Relaxed structures: LuPb2NbO6

In LuPb2NbO6, every Lu atom was replaced by Sc or Bi. Each began in the structure of LuPb2NbO6, and the atoms and the lattice relaxed within its symmetry.

LuPb2NbO6 (P4/mmm), unstable to distortion according to a learned potential, relaxed in PBE (VASP):
{"group": "P4/mmm", "cell": {"a": 4.199, "c": 8.36}, "sites": [["Lu", "1b", 0, 0, 0.5], ["Nb", "1a", 0, 0, 0], ["O", "2e", 0, 0.5, 0.5], ["O", "2f", 0, 0.5, 0], ["O", "2g", 0, 0, 0.2345], ["Pb", "2h", 0.5, 0.5, 0.277]]}

ScPb2NbO6 (P4/mmm), unstable to distortion according to a learned potential, relaxed in PBE (VASP):
{"group": "P4/mmm", "cell": {"a": 4.094, "c": 8.247}, "sites": [["Nb", "1a", 0, 0, 0], ["O", "2e", 0, 0.5, 0.5], ["O", "2f", 0, 0.5, 0], ["O", "2g", 0, 0, 0.2409], ["Pb", "2h", 0.5, 0.5, 0.2808], ["Sc", "1b", 0, 0, 0.5]]}

BiPb2NbO6 (P4/mmm), unstable to distortion according to a learned potential, relaxed in r2SCAN (VASP):
{"group": "P4/mmm", "cell": {"a": 4.243, "c": 8.451}, "sites": [["Bi", "1b", 0, 0, 0.5], ["Nb", "1a", 0, 0, 0], ["O", "2e", 0, 0.5, 0.5], ["O", "2f", 0, 0.5, 0], ["O", "2g", 0, 0, 0.2271], ["Pb", "2h", 0.5, 0.5, 0.2484]]}

BiPb2NbO6 (P4/mmm), unstable to distortion according to a learned potential, relaxed in PBEsol (GPAW):
{"group": "P4/mmm", "cell": {"a": 4.209, "c": 8.401}, "sites": [["Bi", "1b", 0, 0, 0.5], ["Nb", "1a", 0, 0, 0], ["O", "2e", 0, 0.5, 0.5], ["O", "2f", 0, 0.5, 0], ["O", "2g", 0, 0, 0.2279], ["Pb", "2h", 0.5, 0.5, 0.2453]]}

BiPb2NbO6 (P4/mmm), unstable to distortion according to a learned potential, relaxed in PBE (VASP):
{"group": "P4/mmm", "cell": {"a": 4.29, "c": 8.526}, "sites": [["Bi", "1b", 0, 0, 0.5], ["Nb", "1a", 0, 0, 0], ["O", "2e", 0, 0.5, 0.5], ["O", "2f", 0, 0.5, 0], ["O", "2g", 0, 0, 0.2285], ["Pb", "2h", 0.5, 0.5, 0.2497]]}

ScPb2NbO6 (P4/mmm), held on the lattice of LuPb2NbO6, relaxed in r2SCAN (VASP):
{"group": "P4/mmm", "cell": {"a": 4.167, "c": 8.268}, "sites": [["Nb", "1a", 0, 0, 0], ["O", "2e", 0, 0.5, 0.5], ["O", "2f", 0, 0.5, 0], ["O", "2g", 0, 0, 0.237], ["Pb", "2h", 0.5, 0.5, 0.2792], ["Sc", "1b", 0, 0, 0.5]]}

ScPb2NbO6 (P4/mmm), held on the lattice of LuPb2NbO6, relaxed in PBEsol (GPAW):
{"group": "P4/mmm", "cell": {"a": 4.142, "c": 8.223}, "sites": [["Nb", "1a", 0, 0, 0], ["O", "2e", 0, 0.5, 0.5], ["O", "2f", 0, 0.5, 0], ["O", "2g", 0, 0, 0.2379], ["Pb", "2h", 0.5, 0.5, 0.2797], ["Sc", "1b", 0, 0, 0.5]]}

ScPb2NbO6 (P4/mmm), held on the lattice of LuPb2NbO6, relaxed in PBE (VASP):
{"group": "P4/mmm", "cell": {"a": 4.199, "c": 8.36}, "sites": [["Nb", "1a", 0, 0, 0], ["O", "2e", 0, 0.5, 0.5], ["O", "2f", 0, 0.5, 0], ["O", "2g", 0, 0, 0.2391], ["Pb", "2h", 0.5, 0.5, 0.2821], ["Sc", "1b", 0, 0, 0.5]]}
